Relaxed structures: Mg5Co9P7

In Mg5Co9P7, every P atom was replaced by As or Sb. Each began in the structure of Mg5Co9P7, and the atoms and the lattice relaxed within its symmetry.

Mg5Co9As7 (P-6), held on the lattice of Mg5Co9P7, relaxed in PBEsol (VASP):
{"group": "P-6", "cell": {"a": 9.09, "c": 3.571}, "sites": [["As", "1d", "1/3", "2/3", 0.5], ["As", "3j", 0.044, 0.2463, 0], ["As", "3k", 0.4585, 0.3623, 0.5], ["Co", "3j", 0.2837, 0.2277, 0], ["Co", "3k", 0.1631, 0.7866, 0.5], ["Co", "3k", 0.3904, 0.0944, 0.5], ["Mg", "1b", 0, 0, 0.5], ["Mg", "1e", "2/3", "1/3", 0], ["Mg", "3j", 0.1064, 0.5458, 0]]}
